Crystal record: NaAgCl2 (P3m1)

NaAgCl2 was built from LiCuCl2 (P3m1; itself made from CuCl by substitution) by replacing Li by Na, then replacing Cu by Ag.

Method
PBE: plane-wave DFT (GPAW), gave the structure
PBEsol0: hybrid DFT (VASP), at the PBE geometry
MACE-MPA-0: machine-learned potential, relaxed for itself
r2SCAN: meta-GGA DFT (GPAW), at the PBE geometry

Computing times, on virtual CPUs of a shared Intel Xeon (Granite Rapids) server
Method | k-points | One run
PBE (GPAW) | 8×8×4 | 66 s on 1 CPU
r2SCAN (GPAW) | 8×8×4 | 4.7 min on 1 CPU
PBEsol0 (VASP) | 5×5×2 | not given
MACE-MPA-0 | n/a | under 1 s on 1 CPU
One run is the wall time to compute the 4-atom cell from scratch, at fixed geometry with those k-points, plus any analysis of its bands, orbitals and charges, which differs between methods.

Properties
Property | Method and value
Band gap (eV) | PBE gives 2.11, PBEsol0 gives 4.22, r2SCAN gives 2.54
Formation energy (eV/atom) | PBE gives −1.137, MACE-MPA-0 gives −1.208
Volume per atom (Å³) | PBE gives 28.79, MACE-MPA-0 gives 29.22
Bulk modulus (GPa) | MACE-MPA-0 gives 20
Harmonic-mean electron mass (m_e) | PBE gives 0.395
Highest TO phonon at Γ (cm⁻¹) | PBE gives 212, MACE-MPA-0 gives 211

In PBE the gap is direct; the valence edge is mainly Ag d and Cl p; the conduction edge is mainly Ag s and Cl s. Local-orbital PBE+D3(BJ) in the program CP2K has no result, as it failed a test of convergence. Local-orbital LDA in the program SIESTA has no result, as it relaxes the crystal to another structure.

Stability
At 0 K, PBE finds no imaginary vibration at the zone centre.

Structure
Trigonal, P3m1 (No. 156), with a = 4.415 Å, c = 6.821 Å
Na 1b (1/3, 2/3, 0.614)
Cl 1a (0, 0, 0.503), 1b (1/3, 2/3, 0.015)
Ag 1a (0, 0, 0.118)

Na has 4 Cl at 2.66 to 2.73 Å; Ag has 4 Cl at 2.63 to 2.64 Å.